HfNb3Pt4Si4 (Pm)

HfNb3Pt4Si4 was modelled from NbPtSi (Pnma) by replacing 25% of the Nb by Ta in an ordered pattern, then replacing Ta by Hf.

How was it computed?
We optimised the atoms and lattice with plane-wave r2SCAN in VASP, keeping the symmetry. For comparison we relaxed it with PBEsol (GPAW) and the machine-learned potential PET-OMat-S.

Computing times, on virtual CPUs of a shared Intel Xeon server
Method | k-points | One run
r2SCAN (VASP) | 5×8×4 | not given
r2SCAN (GPAW) | 5×8×4 | 3.4 min on 8 CPUs
PBEsol (GPAW) | 5×8×4 | 1.7 min on 8 CPUs
MS0 (VASP) | 5×8×4 | not given
PET-OMat-S | n/a | under 1 s on 1 CPU
One run is the wall time to compute the 12-atom cell from scratch, at fixed geometry with those k-points, plus any analysis of its bands, orbitals and charges, which differs between methods.

The density of states is a broadened average over interpolated bands, and can be 20% or more from the value at the Fermi level itself.

Where are the atoms?
data_HfNb3Pt4Si4
_symmetry_space_group_name_H-M 'Pm'
_symmetry_Int_Tables_number 6
_cell_length_a 6.481
_cell_length_b 3.838
_cell_length_c 7.412
_cell_angle_alpha 90
_cell_angle_beta 90.2
_cell_angle_gamma 90
loop_
_atom_site_label
_atom_site_fract_x
_atom_site_fract_y
_atom_site_fract_z
Si1 0.7682 0.5 0.6315
Si2 0.2268 0 0.3771
Si3 0.743 0 0.12
Si4 0.2665 0.5 0.8723
Hf1 0.5255 0.5 0.329
Nb1 0.4704 0 0.6722
Nb2 0.9745 0 0.8323
Nb3 0.0295 0.5 0.1636
Pt1 0.6489 0.5 0.9395
Pt2 0.3544 0 0.0673
Pt3 0.8442 0 0.4327
Pt4 0.1482 0.5 0.5625

What does the calculation predict?
Property | r2SCAN | PBEsol | PET-OMat-S
Formation energy (eV/atom) | −0.943 | −0.931 | −0.895
Volume per atom (Å³) | 15.36 | 15.19 | 15.59
Bulk modulus (GPa) | n/a | n/a | 209
Density of states within 0.4 eV of E_F (states/eV per atom) | 0.48 | 0.52 | n/a

It has no band gap in r2SCAN, and the states at the Fermi level are mainly Nb d and Pt d.

What is known of its stability?
At 0 K, PET-OMat-S finds no imaginary vibration in a supercell of 48 atoms.